Relaxed structures: GeSb2Se2Te2

In GeSb2Se2Te2, every Sb atom was replaced by Sc or Ga. Each began in the structure of GeSb2Se2Te2, and the atoms and the lattice relaxed within its symmetry.

GeGa2Se2Te2 (I-4m2), held on the lattice of GeSb2Se2Te2, relaxed in r2SCAN (VASP):
{"group": "I-4m2", "cell": {"a": 5.874, "c": 11.911}, "sites": [["Ga", "2b", 0, 0, 0.5], ["Ga", "2d", 0, 0.5, 0.75], ["Ge", "2a", 0, 0, 0], ["Se", "4f", 0, 0.5, 0.5306], ["Te", "4e", 0, 0, 0.259]]}

GeGa2Se2Te2 (I-4m2), held on the lattice of GeSb2Se2Te2, relaxed in PBE (VASP):
{"group": "I-4m2", "cell": {"a": 5.913, "c": 12.01}, "sites": [["Ga", "2b", 0, 0, 0.5], ["Ga", "2d", 0, 0.5, 0.75], ["Ge", "2a", 0, 0, 0], ["Se", "4f", 0, 0.5, 0.5305], ["Te", "4e", 0, 0, 0.2567]]}
